Relaxed structures: SnO

Biaxial strain was applied to a sheet of SnO in its plane. Positive strain is tensile. Only the atoms relaxed in the strained cells.

A sheet of SnO, -1.2% biaxial strain in its plane, relaxed in r2SCAN:
4
Lattice="3.7277 0 0 0 3.7277 0 0 0 15.3164" pbc="T T F"
Sn 1.864 0 6.473
O 0 0 7.658
O 1.864 1.864 7.658
Sn 0 1.864 8.843

A sheet of SnO, +1.2% biaxial strain in its plane, relaxed in r2SCAN:
4
Lattice="3.8182 0 0 0 3.8182 0 0 0 15.3164" pbc="T T F"
Sn 1.909 0 6.502
O 0 0 7.658
O 1.909 1.909 7.658
Sn 0 1.909 8.815

A sheet of SnO, +2.4% biaxial strain in its plane, relaxed in r2SCAN:
4
Lattice="3.8635 0 0 0 3.8635 0 0 0 15.3164" pbc="T T F"
Sn 1.932 0 6.516
O 0 0 7.658
O 1.932 1.932 7.658
Sn 0 1.932 8.8
